Relaxed structures: SiCO4

Films of SiCO4 with (110) faces were cut to different thicknesses. Each has the bulk's composition, and bare surfaces. Indices refer to the conventional cell of the ordered crystal (C2221). On the tetragonal axes of the simpler crystal in which C and Si aren't told apart, (110) is of the type {100}. The in-plane lattice was held at the bulk's, and all atoms relaxed.

The (110) surface of SiCO4 (C2221), 4.4 Å film, relaxed in PBEsol (GPAW):
12
Lattice="6.2301 0 0 0 4.4248 0 0 0 15.9578" pbc="T T F"
O 2.741 0.971 6.847
O 0.413 0.74 6.87
O 1.359 2.761 7.02
O 4.77 3.219 7.201
C 1.509 1.437 7.336
Si 0.11 3.692 7.524
Si 3.226 0.735 8.434
C 4.624 2.99 8.621
O 1.655 1.208 8.757
O 4.474 1.665 8.938
O 5.856 3.455 9.111
O 3.528 3.686 9.088

The (110) surface of SiCO4 (C2221), 13.3 Å film, relaxed in PBEsol (GPAW):
36
Lattice="6.2301 0 0 0 4.4248 0 0 0 24.817" pbc="T T F"
O 1.557 1.417 5.365
C 0.954 1.685 6.357
O 6.211 0.885 6.897
O 1.209 2.822 7.067
O 4.914 3.302 7.488
Si 0.399 4.012 7.877
C 4.27 2.751 8.4
O 1.72 0.506 8.491
O 4.189 1.452 8.496
Si 3.049 0.547 9.323
O 3.621 3.396 9.335
O 0.024 3.465 9.457
O 3.006 0.992 10.898
Si 0.401 3.628 11.018
O 0.738 0.805 11.275
O 1.747 2.795 11.475
C 1.901 1.431 11.655
O 5.26 3.244 11.831
O 2.144 1.186 12.986
C 5.016 2.999 13.162
O 4.862 1.635 13.342
O 3.853 3.625 13.542
Si 3.516 0.803 13.799
O 6.121 3.438 13.919
O 3.139 0.965 15.36
O 0.506 1.034 15.482
Si 6.164 3.883 15.494
O 1.074 2.978 16.321
O 4.835 3.924 16.326
C 1.155 1.679 16.417
Si 3.514 0.418 16.94
O 1.799 1.128 17.329
O 4.324 1.608 17.75
O 3.096 3.545 17.92
C 4.069 2.745 18.46
O 4.672 3.013 19.452
